Relaxed structures: Pt7Cu5

The amount of Ag in Pt7Cu5 was varied, by putting it in place of one Cu atom (site 3 of 5) in cells of 48, 24 and 12 atoms. In each cell the atoms and the lattice relaxed.

Pt7Cu5 (P4mm), relaxed in LDA (VASP):
{"group": "P4mm", "cell": {"a": 2.729, "c": 21.402}, "sites": [["Cu", "1a", 0, 0, 0.8492], ["Cu", "1b", 0.5, 0.5, 0.0814], ["Cu", "1b", 0.5, 0.5, 0.2446], ["Cu", "1b", 0.5, 0.5, 0.4079], ["Cu", "1b", 0.5, 0.5, 0.9191], ["Pt", "1a", 0, 0, 0.1629], ["Pt", "1a", 0, 0, 0.3264], ["Pt", "1a", 0, 0, 0.4899], ["Pt", "1a", 0, 0, 0.6748], ["Pt", "1a", 0, 0, 0.9996], ["Pt", "1b", 0.5, 0.5, 0.5826], ["Pt", "1b", 0.5, 0.5, 0.7682]]}

Pt7Cu5 (P4mm), relaxed in HSE12s (our DFT code):
{"group": "P4mm", "cell": {"a": 2.717, "c": 22.593}, "sites": [["Cu", "1a", 0, 0, 0.8452], ["Cu", "1b", 0.5, 0.5, 0.0819], ["Cu", "1b", 0.5, 0.5, 0.246], ["Cu", "1b", 0.5, 0.5, 0.4099], ["Cu", "1b", 0.5, 0.5, 0.9192], ["Pt", "1a", 0, 0, 0.1637], ["Pt", "1a", 0, 0, 0.328], ["Pt", "1a", 0, 0, 0.4923], ["Pt", "1a", 0, 0, 0.6737], ["Pt", "1a", 0, 0, 0.9993], ["Pt", "1b", 0.5, 0.5, 0.5826], ["Pt", "1b", 0.5, 0.5, 0.7647]]}

Pt7Cu5 (P4mm), relaxed in HSE06 (our DFT code):
{"group": "P4mm", "cell": {"a": 2.723, "c": 22.473}, "sites": [["Cu", "1a", 0, 0, 0.8461], ["Cu", "1b", 0.5, 0.5, 0.0819], ["Cu", "1b", 0.5, 0.5, 0.2457], ["Cu", "1b", 0.5, 0.5, 0.4094], ["Cu", "1b", 0.5, 0.5, 0.9193], ["Pt", "1a", 0, 0, 0.1636], ["Pt", "1a", 0, 0, 0.3276], ["Pt", "1a", 0, 0, 0.4917], ["Pt", "1a", 0, 0, 0.674], ["Pt", "1a", 0, 0, 0.9995], ["Pt", "1b", 0.5, 0.5, 0.5825], ["Pt", "1b", 0.5, 0.5, 0.7655]]}

Ag substituting for Cu (site 3 of 5) in Pt7Cu5 (P4mm), 5% Ag, relaxed in r2SCAN (our DFT code):
{"group": "I4mm", "cell": {"a": 5.508, "c": 43.926}, "sites": [["Ag", "2a", 0, 0, 0.3724], ["Cu", "2a", 0, 0, 0.2088], ["Cu", "2a", 0, 0, 0.2897], ["Cu", "2a", 0, 0, 0.4551], ["Cu", "2a", 0, 0, 0.709], ["Cu", "2a", 0, 0, 0.7889], ["Cu", "2a", 0, 0, 0.8724], ["Cu", "2a", 0, 0, 0.9559], ["Cu", "4b", 0, 0.5, 0.2089], ["Cu", "4b", 0, 0.5, 0.2893], ["Cu", "4b", 0, 0.5, 0.3724], ["Cu", "4b", 0, 0.5, 0.4555], ["Cu", "8c", 0.2497, 0.2497, 0.674], ["Pt", "2a", 0, 0, 0.0419], ["Pt", "2a", 0, 0, 0.1339], ["Pt", "2a", 0, 0, 0.542], ["Pt", "2a", 0, 0, 0.6338], ["Pt", "4b", 0, 0.5, 0.042], ["Pt", "4b", 0, 0.5, 0.1339], ["Pt", "8c", 0.2464, 0.2464, 0.8296], ["Pt", "8c", 0.2464, 0.2464, 0.9152], ["Pt", "8c", 0.2496, 0.2496, 0.2487], ["Pt", "8c", 0.2496, 0.2496, 0.4962], ["Pt", "8c", 0.2499, 0.2499, 0.0878]]}

Ag substituting for Cu (site 3 of 5) in Pt7Cu5 (P4mm), 5% Ag, relaxed in PBEsol (our DFT code):
{"group": "I4mm", "cell": {"a": 5.494, "c": 43.406}, "sites": [["Ag", "2a", 0, 0, 0.3724], ["Cu", "2a", 0, 0, 0.2089], ["Cu", "2a", 0, 0, 0.2899], ["Cu", "2a", 0, 0, 0.4551], ["Cu", "2a", 0, 0, 0.7091], ["Cu", "2a", 0, 0, 0.789], ["Cu", "2a", 0, 0, 0.8724], ["Cu", "2a", 0, 0, 0.9559], ["Cu", "4b", 0, 0.5, 0.209], ["Cu", "4b", 0, 0.5, 0.2894], ["Cu", "4b", 0, 0.5, 0.3724], ["Cu", "4b", 0, 0.5, 0.4555], ["Cu", "8c", 0.2497, 0.2497, 0.6738], ["Pt", "2a", 0, 0, 0.0419], ["Pt", "2a", 0, 0, 0.1336], ["Pt", "2a", 0, 0, 0.542], ["Pt", "2a", 0, 0, 0.6335], ["Pt", "4b", 0, 0.5, 0.0419], ["Pt", "4b", 0, 0.5, 0.1336], ["Pt", "8c", 0.2465, 0.2465, 0.8297], ["Pt", "8c", 0.2465, 0.2465, 0.9151], ["Pt", "8c", 0.2495, 0.2495, 0.2489], ["Pt", "8c", 0.2496, 0.2496, 0.4963], ["Pt", "8c", 0.2499, 0.2499, 0.0876]]}

Ag substituting for Cu (site 3 of 5) in Pt7Cu5 (P4mm), 10% Ag, relaxed in r2SCAN (our DFT code):
24
Lattice="-2.7618 2.7618 0 -2.7618 -2.7618 0 2.7618 0 22.0052" pbc="T T T"
Cu -1.381 -1.381 1.669
Cu -1.381 1.381 1.673
Pt -2.762 0 3.427
Pt 0 0 3.427
Ag -1.381 -1.381 5.394
Cu -1.381 1.381 5.396
Pt -2.762 0 7.359
Pt 0 0 7.359
Cu -1.381 -1.381 9.114
Cu -1.381 1.381 9.11
Pt -2.762 0 10.888
Pt 0 0 10.888
Pt -1.381 -1.381 12.885
Pt -1.381 1.381 12.884
Pt -2.762 0 14.869
Pt 0 0 14.869
Pt -1.381 -1.381 16.884
Pt -1.381 1.381 16.885
Cu -2.762 0 18.632
Cu 0 0 18.632
Cu -1.381 -1.381 20.159
Cu -1.381 1.381 20.158
Pt -2.762 0 21.898
Pt 0 0 21.898

Ag substituting for Cu (site 3 of 5) in Pt7Cu5 (P4mm), 10% Ag, relaxed in PBEsol (our DFT code):
24
Lattice="-2.7465 2.7465 0 -2.7465 -2.7465 0 2.7465 0 21.8783" pbc="T T T"
Cu -1.373 -1.373 1.673
Cu -1.373 1.373 1.675
Pt -2.747 0 3.422
Pt 0 0 3.422
Ag -1.373 -1.373 5.366
Cu -1.373 1.373 5.366
Pt -2.747 0 7.309
Pt 0 0 7.309
Cu -1.373 -1.373 9.053
Cu -1.373 1.373 9.051
Pt -2.747 0 10.821
Pt 0 0 10.821
Pt -1.373 -1.373 12.804
Pt -1.373 1.373 12.802
Pt -2.747 0 14.778
Pt 0 0 14.778
Pt -1.373 -1.373 16.775
Pt -1.373 1.373 16.776
Cu -2.747 0 18.522
Cu 0 0 18.522
Cu -1.373 -1.373 20.05
Cu -1.373 1.373 20.049
Pt -2.747 0 21.784
Pt 0 0 21.784

Ag substituting for Cu (site 3 of 5) in Pt7Cu5 (P4mm), 20% Ag, relaxed in r2SCAN (our DFT code):
12
Lattice="2.7647 0 0 0 2.7647 0 0 0 22.2721" pbc="T T T"
Cu 1.382 1.382 1.594
Pt 0 0 3.338
Ag 1.382 1.382 5.456
Pt 0 0 7.574
Cu 1.382 1.382 9.321
Pt 0 0 11.097
Pt 1.382 1.382 13.094
Pt 0 0 15.073
Pt 1.382 1.382 17.087
Cu 0 0 18.834
Cu 1.382 1.382 20.358
Pt 0 0 22.093

Ag substituting for Cu (site 3 of 5) in Pt7Cu5 (P4mm), 20% Ag, relaxed in PBEsol (our DFT code):
12
Lattice="2.7491 0 0 0 2.7491 0 0 0 22.1321" pbc="T T T"
Cu 1.375 1.375 1.602
Pt 0 0 3.34
Ag 1.375 1.375 5.424
Pt 0 0 7.508
Cu 1.375 1.375 9.248
Pt 0 0 11.017
Pt 1.375 1.375 13.001
Pt 0 0 14.972
Pt 1.375 1.375 16.969
Cu 0 0 18.715
Cu 1.375 1.375 20.239
Pt 0 0 21.972

Ag substituting for Cu (site 3 of 5) in Pt7Cu5 (P4mm), 20% Ag, relaxed in LDA (VASP):
12
Lattice="2.7369 0 0 0 2.7369 0 0 0 21.8984" pbc="T T T"
Cu 1.368 1.368 1.582
Pt 0 0 3.3
Ag 1.368 1.368 5.358
Pt 0 0 7.416
Cu 1.368 1.368 9.137
Pt 0 0 10.885
Pt 1.368 1.368 12.862
Pt 0 0 14.826
Pt 1.368 1.368 16.816
Cu 0 0 18.542
Cu 1.368 1.368 20.025
Pt 0 0 21.739

Ag substituting for Cu (site 3 of 5) in Pt7Cu5 (P4mm), 20% Ag, relaxed in HSE12s (our DFT code):
12
Lattice="2.7265 0 0 0 2.7265 0 0 0 23.0979" pbc="T T T"
Cu 1.363 1.363 1.686
Pt 0 0 3.515
Ag 1.363 1.363 5.684
Pt 0 0 7.846
Cu 1.363 1.363 9.677
Pt 0 0 11.53
Pt 1.363 1.363 13.563
Pt 0 0 15.611
Pt 1.363 1.363 17.66
Cu 0 0 19.467
Cu 1.363 1.363 21.126
Pt 0 0 22.926

Ag substituting for Cu (site 3 of 5) in Pt7Cu5 (P4mm), 20% Ag, relaxed in HSE06 (our DFT code):
12
Lattice="2.7329 0 0 0 2.7329 0 0 0 22.9881" pbc="T T T"
Cu 1.366 1.366 1.672
Pt 0 0 3.488
Ag 1.366 1.366 5.65
Pt 0 0 7.806
Cu 1.366 1.366 9.623
Pt 0 0 11.466
Pt 1.366 1.366 13.499
Pt 0 0 15.545
Pt 1.366 1.366 17.592
Cu 0 0 19.393
Cu 1.366 1.366 21.026
Pt 0 0 22.818
